Trigonal Sr2ZnH6 from first principles

This crystal was derived from Sr2MgH6 (P-3m1) by replacing Mg by Zn.

The geometry is from PBEsol (VASP, 520 eV cutoff) under symmetry constraints. Single-point runs followed with the hybrid HSE06 (VASP). Values from the machine-learned potential SevenNet-0 and r2SCAN (VASP) follow a separate relaxation.

Computing times, on virtual CPUs of a shared Intel Xeon server
Method | k-points | One run
PBEsol (VASP) | 7×7×8 | 57 s on 1 CPU
r2SCAN (VASP) | 7×7×8 | 2.8 min on 2 CPUs
mBEEF (VASP) | 7×7×8 | 4.2 min on 2 CPUs
HSE06 (VASP) | 6×6×8 | 4.7 min on 16 CPUs
M06-SX (VASP) | 3×3×4 | 2.8 min on 8 CPUs
RPA@r2SCAN (VASP) | n/a | 44 min on 8 CPUs
SevenNet-0 | n/a | under 1 s on 1 CPU
One run is the wall time to compute the 9-atom cell from scratch, at fixed geometry with those k-points, plus any analysis of its bands, orbitals and charges, which differs between methods. HSE06 (VASP) takes its exact exchange from every second k-point along each axis. Semilocal runs correct the energies, forces and stresses of M06-SX (VASP) for a coarse k-mesh, and a single run's time leaves them out. The RPA's time for a cell covers about twenty starts of its program, on the primitive cell and several k-meshes, which count as one run.

data_Sr2ZnH6
_symmetry_space_group_name_H-M 'P-3m1'
_symmetry_Int_Tables_number 164
_cell_length_a 5.217
_cell_length_b 5.217
_cell_length_c 4.212
_cell_angle_alpha 90
_cell_angle_beta 90
_cell_angle_gamma 120
loop_
_atom_site_label
_atom_site_fract_x
_atom_site_fract_y
_atom_site_fract_z
H1 0.1704 0.3408 0.2342
Zn1 0 0 0
Sr1 0.6667 0.3333 0.2563

Zn has 6 H at 1.83 Å.

Property | Method and value
Band gap (eV) | PBEsol gives 0.82, HSE06 gives 2.08, r2SCAN gives 1.51
Formation energy (eV/atom) | PBEsol gives −0.407, SevenNet-0 gives −0.379, r2SCAN gives −0.438
Volume per atom (Å³) | PBEsol gives 11.03, SevenNet-0 gives 11.68, r2SCAN gives 11.42
Bulk modulus (GPa) | PBEsol gives 54, SevenNet-0 gives 38
Harmonic-mean electron mass (m_e) | PBEsol gives 0.353, r2SCAN gives 0.371
Harmonic-mean hole mass (m_e) | PBEsol gives 0.34, r2SCAN gives 0.41
Shear modulus (GPa) | PBEsol gives 42, SevenNet-0 gives 23
Debye temperature from elasticity (K) | PBEsol gives 469, SevenNet-0 gives 355

In PBEsol the gap is indirect; the valence edge is mainly H s and Zn d; the conduction edge is mainly Zn s.

At 0 K, SevenNet-0 finds no imaginary vibration in a supercell of 72 atoms. The RPA's numerical error is about 5 meV per atom in a crystal with a clear gap and 15 in one without, or at times three times that, so it doesn't resolve smaller differences. In RPA@r2SCAN (VASP), at the PBEsol geometry and so with some strain energy, this crystal's formation energy from the elements is −0.401 eV/atom.